Relaxed structures: LiSr4Ta3O12

In LiSr4Ta3O12, a fraction x of the Ta atoms was replaced by Nb. Every composition used one cell of 20 atoms with 3 of these sites, and the atoms and the lattice relaxed.

LiSr4Ta3O12 (Im-3m), unstable to distortion according to a learned potential, relaxed in PBEsol (Quantum ESPRESSO):
{"group": "Im-3m", "cell": {"a": 7.996}, "sites": [["Li", "2a", 0, 0, 0], ["O", "12d", 0, 0.25, 0.5], ["O", "12e", 0, 0, 0.2616], ["Sr", "8c", 0.25, 0.25, 0.25], ["Ta", "6b", 0, 0, 0.5]]}

LiSr4Ta3O12 (Im-3m), unstable to distortion according to a learned potential, relaxed in r2SCAN (VASP):
{"group": "Im-3m", "cell": {"a": 8.052}, "sites": [["Li", "2a", 0, 0, 0], ["O", "12d", 0, 0.25, 0.5], ["O", "12e", 0, 0, 0.2623], ["Sr", "8c", 0.25, 0.25, 0.25], ["Ta", "6b", 0, 0, 0.5]]}

LiSr4Ta3O12 (Im-3m), unstable to distortion according to a learned potential, relaxed in mBEEF (VASP):
{"group": "Im-3m", "cell": {"a": 8.056}, "sites": [["Li", "2a", 0, 0, 0], ["O", "12d", 0, 0.25, 0.5], ["O", "12e", 0, 0, 0.2638], ["Sr", "8c", 0.25, 0.25, 0.25], ["Ta", "6b", 0, 0, 0.5]]}

LiSr4Ta2NbO12 (I4/mmm), unstable to distortion according to a learned potential, relaxed in PBEsol (Quantum ESPRESSO):
{"group": "I4/mmm", "cell": {"a": 8.006, "c": 7.982}, "sites": [["Li", "2a", 0, 0, 0], ["Nb", "2b", 0, 0, 0.5], ["O", "4d", 0, 0.5, 0.25], ["O", "4e", 0, 0, 0.2621], ["O", "8i", 0, 0.2616, 0], ["O", "8j", 0, 0.2507, 0.5], ["Sr", "8f", 0.25, 0.25, 0.25], ["Ta", "4c", 0, 0.5, 0]]}

LiSr4Ta2NbO12 (I4/mmm), unstable to distortion according to a learned potential, relaxed in r2SCAN (VASP):
{"group": "I4/mmm", "cell": {"a": 8.058, "c": 8.036}, "sites": [["Li", "2a", 0, 0, 0], ["Nb", "2b", 0, 0, 0.5], ["O", "4d", 0, 0.5, 0.25], ["O", "4e", 0, 0, 0.2634], ["O", "8i", 0, 0.2621, 0], ["O", "8j", 0, 0.2505, 0.5], ["Sr", "8f", 0.25, 0.25, 0.25], ["Ta", "4c", 0, 0.5, 0]]}

LiSr4Ta2NbO12 (I4/mmm), unstable to distortion according to a learned potential, relaxed in mBEEF (VASP):
{"group": "I4/mmm", "cell": {"a": 8.066, "c": 8.04}, "sites": [["Li", "2a", 0, 0, 0], ["Nb", "2b", 0, 0, 0.5], ["O", "4d", 0, 0.5, 0.25], ["O", "4e", 0, 0, 0.2648], ["O", "8i", 0, 0.2637, 0], ["O", "8j", 0, 0.2506, 0.5], ["Sr", "8f", 0.25, 0.25, 0.25], ["Ta", "4c", 0, 0.5, 0]]}

LiSr4TaNb2O12 (I4/mmm), unstable to distortion according to a learned potential, relaxed in PBEsol (Quantum ESPRESSO):
{"group": "I4/mmm", "cell": {"a": 7.993, "c": 8.015}, "sites": [["Li", "2a", 0, 0, 0], ["Nb", "4c", 0, 0.5, 0], ["O", "4d", 0, 0.5, 0.25], ["O", "4e", 0, 0, 0.2615], ["O", "8i", 0, 0.262, 0], ["O", "8j", 0, 0.2493, 0.5], ["Sr", "8f", 0.25, 0.25, 0.25], ["Ta", "2b", 0, 0, 0.5]]}

LiSr4TaNb2O12 (I4/mmm), unstable to distortion according to a learned potential, relaxed in r2SCAN (VASP):
{"group": "I4/mmm", "cell": {"a": 8.043, "c": 8.063}, "sites": [["Li", "2a", 0, 0, 0], ["Nb", "4c", 0, 0.5, 0], ["O", "4d", 0, 0.5, 0.25], ["O", "4e", 0, 0, 0.2619], ["O", "8i", 0, 0.2633, 0], ["O", "8j", 0, 0.2495, 0.5], ["Sr", "8f", 0.25, 0.25, 0.25], ["Ta", "2b", 0, 0, 0.5]]}

LiSr4TaNb2O12 (I4/mmm), unstable to distortion according to a learned potential, relaxed in mBEEF (VASP):
{"group": "I4/mmm", "cell": {"a": 8.05, "c": 8.074}, "sites": [["Li", "2a", 0, 0, 0], ["Nb", "4c", 0, 0.5, 0], ["O", "4d", 0, 0.5, 0.25], ["O", "4e", 0, 0, 0.2636], ["O", "8i", 0, 0.2647, 0], ["O", "8j", 0, 0.2494, 0.5], ["Sr", "8f", 0.25, 0.25, 0.25], ["Ta", "2b", 0, 0, 0.5]]}

LiSr4Nb3O12 (Im-3m), unstable to distortion according to a learned potential, relaxed in PBEsol (Quantum ESPRESSO) (doubtful: two programs disagree under PBEsol):
{"group": "Im-3m", "cell": {"a": 8.001}, "sites": [["Li", "2a", 0, 0, 0], ["Nb", "6b", 0, 0, 0.5], ["O", "12d", 0, 0.25, 0.5], ["O", "12e", 0, 0, 0.2619], ["Sr", "8c", 0.25, 0.25, 0.25]]}

LiSr4Nb3O12 (Im-3m), unstable to distortion according to a learned potential, relaxed in r2SCAN (VASP) (doubtful: two programs disagree under PBEsol):
{"group": "Im-3m", "cell": {"a": 8.047}, "sites": [["Li", "2a", 0, 0, 0], ["Nb", "6b", 0, 0, 0.5], ["O", "12d", 0, 0.25, 0.5], ["O", "12e", 0, 0, 0.263], ["Sr", "8c", 0.25, 0.25, 0.25]]}

LiSr4Nb3O12 (Im-3m), unstable to distortion according to a learned potential, relaxed in mBEEF (VASP):
{"group": "Im-3m", "cell": {"a": 8.058}, "sites": [["Li", "2a", 0, 0, 0], ["Nb", "6b", 0, 0, 0.5], ["O", "12d", 0, 0.25, 0.5], ["O", "12e", 0, 0, 0.2646], ["Sr", "8c", 0.25, 0.25, 0.25]]}
